Relaxed structures: WMoTe4

In WMoTe4, one W atom in 6 was replaced by V, Nb or In. All runs used one cell of 36 atoms, in which the atoms and the lattice relaxed.

V substituting for W in WMoTe4 (P-3m1), 1 in 6, spin-polarized, relaxed in rev-vdW-DF2 (VASP):
{"group": "P31m", "cell": {"a": 6.135, "c": 28.01}, "sites": [["Mo", "1a", 0, 0, 0.8754], ["Mo", "2b", "1/3", "2/3", 0.8754], ["Mo", "3c", 0, 0.3341, 0.1262], ["Te", "1a", 0, 0, 0.0616], ["Te", "1a", 0, 0, 0.1907], ["Te", "1a", 0, 0, 0.5591], ["Te", "1a", 0, 0, 0.6888], ["Te", "2b", "1/3", "2/3", 0.0614], ["Te", "2b", "1/3", "2/3", 0.191], ["Te", "2b", "1/3", "2/3", 0.5588], ["Te", "2b", "1/3", "2/3", 0.689], ["Te", "3c", 0, 0.3281, 0.3106], ["Te", "3c", 0, 0.3282, 0.4385], ["Te", "3c", 0, 0.3333, 0.9401], ["Te", "3c", 0, 0.3333, 0.8106], ["V", "1a", 0, 0, 0.3745], ["W", "2b", "1/3", "2/3", 0.3744], ["W", "3c", 0, 0.3341, 0.6239]]}

Nb substituting for W in WMoTe4 (P-3m1), 1 in 6, spin-polarized, relaxed in rev-vdW-DF2 (VASP):
{"group": "P31m", "cell": {"a": 6.147, "c": 28.054}, "sites": [["Mo", "1a", 0, 0, 0.1247], ["Mo", "2b", "1/3", "2/3", 0.1247], ["Mo", "3c", 0, 0.667, 0.8745], ["Nb", "1a", 0, 0, 0.6256], ["Te", "1a", 0, 0, 0.3104], ["Te", "1a", 0, 0, 0.4403], ["Te", "1a", 0, 0, 0.8099], ["Te", "1a", 0, 0, 0.9391], ["Te", "2b", "1/3", "2/3", 0.3105], ["Te", "2b", "1/3", "2/3", 0.44], ["Te", "2b", "1/3", "2/3", 0.81], ["Te", "2b", "1/3", "2/3", 0.939], ["Te", "3c", 0, 0.6615, 0.5601], ["Te", "3c", 0, 0.6616, 0.691], ["Te", "3c", 0, 0.6667, 0.0601], ["Te", "3c", 0, 0.6667, 0.1892], ["W", "2b", "1/3", "2/3", 0.6256], ["W", "3c", 0, 0.6671, 0.3753]]}
